Relaxed structures: PtNi2

Films of PtNi2 with (010) faces were cut to different thicknesses. Each has the bulk's composition, and bare surfaces. Indices refer to the conventional cell of the ordered crystal (P21/m). On the cubic axes of the simpler crystal in which Ni and Pt aren't told apart, (010) is of the type {110}. The in-plane lattice was held at the bulk's, and all atoms relaxed.

PtNi2 (P21/m), spin-polarized, relaxed in PBE (Quantum ESPRESSO):
{"group": "P2_1/m", "cell": {"a": 4.47, "b": 2.672, "c": 6.368, "beta": 90.29}, "sites": [["Ni", "2e", 0.0885, 0.25, 0.6722], ["Ni", "2e", 0.2378, 0.75, 0.9953], ["Pt", "2e", 0.406, 0.25, 0.3214]]}

PtNi2 (P21/m), spin-polarized, relaxed in PBEsol (SIESTA):
{"group": "P2_1/m", "cell": {"a": 4.413, "b": 2.633, "c": 6.277, "beta": 90.64}, "sites": [["Ni", "2e", 0.0875, 0.25, 0.6704], ["Ni", "2e", 0.2374, 0.75, 0.9936], ["Pt", "2e", 0.406, 0.25, 0.321]]}

The (010) surface of PtNi2 (P21/m), 4.0 Å film, spin-polarized, relaxed in PBE (Quantum ESPRESSO):
9
Lattice="6.3681 -0.0015 0 -0.0213 4.4701 0 0 0 15.6739" pbc="T T F"
Pt 2.048 1.818 6.514
Ni 4.258 0.381 6.655
Ni 0.022 3.404 6.674
Ni 6.337 1.106 7.837
Pt 4.283 2.633 7.837
Ni 2.097 4.076 7.837
Ni 4.258 0.381 9.019
Ni 0.022 3.404 9
Pt 2.048 1.818 9.16

The (010) surface of PtNi2 (P21/m), 4.0 Å film, spin-polarized, relaxed in PBEsol (SIESTA):
9
Lattice="6.2763 -0.0218 0 -0.0353 4.4132 0 0 0 15.6739" pbc="T T F"
Pt 2.012 1.788 6.522
Ni 4.193 0.355 6.664
Ni 0.015 3.367 6.687
Ni 6.239 1.075 7.837
Pt 4.21 2.581 7.837
Ni 2.057 4.019 7.837
Ni 4.193 0.355 9.01
Ni 0.015 3.367 8.987
Pt 2.012 1.788 9.152

The (010) surface of PtNi2 (P21/m), 5.3 Å film, spin-polarized, relaxed in PBE (Quantum ESPRESSO):
12
Lattice="6.3681 -0.0015 0 -0.0213 4.4701 0 0 0 17.0109" pbc="T T F"
Pt 2.03 1.817 6.539
Ni 4.242 0.389 6.664
Ni 0.049 3.407 6.704
Pt 4.287 2.638 7.717
Ni 6.337 1.088 7.837
Ni 2.093 4.085 7.834
Ni 4.254 0.384 9.177
Ni 0.01 3.381 9.174
Pt 2.059 1.831 9.294
Ni 6.297 1.061 10.307
Ni 2.105 4.079 10.347
Pt 4.317 2.652 10.472

The (010) surface of PtNi2 (P21/m), 5.3 Å film, spin-polarized, relaxed in PBEsol (SIESTA):
12
Lattice="6.2763 -0.0218 0 -0.0353 4.4132 0 0 0 17.0109" pbc="T T F"
Pt 1.996 1.787 6.561
Ni 4.18 0.366 6.68
Ni 0.041 3.374 6.728
Pt 4.216 2.589 7.734
Ni 6.24 1.062 7.848
Ni 2.055 4.029 7.85
Ni 4.186 0.362 9.161
Ni 0.001 3.329 9.163
Pt 2.025 1.802 9.277
Ni 6.2 1.018 10.283
Ni 2.061 4.026 10.331
Pt 4.245 2.605 10.45

The (010) surface of PtNi2 (P21/m), 6.7 Å film, spin-polarized, relaxed in PBE (Quantum ESPRESSO):
15
Lattice="6.3681 -0.0015 0 -0.0213 4.4701 0 0 0 18.3479" pbc="T T F"
Pt 2.032 1.811 6.541
Ni 4.248 0.385 6.693
Ni 0.047 3.409 6.723
Pt 4.296 2.638 7.742
Ni 6.323 1.092 7.841
Ni 2.097 4.074 7.835
Ni 4.282 0.379 9.174
Pt 2.054 1.82 9.174
Ni -0.012 3.407 9.174
Ni 6.323 1.092 10.507
Ni 2.097 4.074 10.513
Pt 4.296 2.638 10.606
Ni 0.047 3.409 11.625
Ni 4.248 0.385 11.655
Pt 2.032 1.811 11.807

The (010) surface of PtNi2 (P21/m), 6.7 Å film, spin-polarized, relaxed in PBEsol (SIESTA):
15
Lattice="6.2763 -0.0218 0 -0.0353 4.4132 0 0 0 18.3479" pbc="T T F"
Pt 1.995 1.779 6.575
Ni 4.182 0.362 6.718
Ni 0.044 3.373 6.76
Pt 4.226 2.589 7.767
Ni 6.22 1.059 7.872
Ni 2.063 4.017 7.863
Ni 4.216 0.36 9.174
Pt 2.015 1.791 9.174
Ni -0.02 3.361 9.174
Ni 6.22 1.059 10.476
Ni 2.063 4.017 10.485
Pt 4.226 2.589 10.581
Ni 4.182 0.362 11.629
Ni 0.044 3.373 11.588
Pt 1.995 1.779 11.773
